Relaxed structures: MgMnO3

One point defect at a time was put into MgMnO3: Mg vacancy; Mn vacancy; Li interstitial. The perfect cell has 40 atoms. Its lattice was held, and the atoms relaxed.

A neutral Mg vacancy in MgMnO3 (R-3), 40-atom cell, spin-polarized, relaxed in PBEsol (VASP):
{"group": "R3", "cell": {"a": 9.854, "c": 13.674}, "sites": [["Mg", "3a", 0, 0, 0.8561], ["Mg", "9b", 0.0057, 0.5033, 0.1395], ["Mg", "9b", 0.02, 0.5102, 0.8588], ["Mn", "3a", 0, 0, 0.3396], ["Mn", "3a", 0, 0, 0.6542], ["Mn", "9b", 0.0033, 0.5016, 0.3415], ["Mn", "9b", 0.0068, 0.5024, 0.6596], ["O", "9b", 0.0058, 0.6909, 0.0796], ["O", "9b", 0.007, 0.197, 0.075], ["O", "9b", 0.0107, 0.1564, 0.7426], ["O", "9b", 0.0159, 0.8411, 0.5879], ["O", "9b", 0.0233, 0.3471, 0.5873], ["O", "9b", 0.1524, 0.6728, 0.5896], ["O", "9b", 0.1662, 0.1436, 0.2637], ["O", "9b", 0.1764, 0.0242, 0.4113]]}

A neutral Mn vacancy in MgMnO3 (R-3), 40-atom cell, spin-polarized, relaxed in PBEsol (VASP):
{"group": "R3", "cell": {"a": 9.854, "c": 13.674}, "sites": [["Mg", "3a", 0, 0, 0.1504], ["Mg", "3a", 0, 0, 0.8624], ["Mg", "9b", 0.1658, 0.3344, 0.4746], ["Mg", "9b", 0.1676, 0.8307, 0.1934], ["Mn", "3a", 0, 0, 0.6583], ["Mn", "9b", 0.1688, 0.3396, 0.6767], ["Mn", "9b", 0.1754, 0.8216, 0.9905], ["O", "9b", 0.0042, 0.1808, 0.0763], ["O", "9b", 0.0089, 0.6572, 0.7421], ["O", "9b", 0.0165, 0.1597, 0.7451], ["O", "9b", 0.0196, 0.3473, 0.5908], ["O", "9b", 0.0257, 0.8492, 0.5889], ["O", "9b", 0.1528, 0.6735, 0.5928], ["O", "9b", 0.1653, 0.4694, 0.0798], ["O", "9b", 0.1781, 0.1518, 0.2446]]}
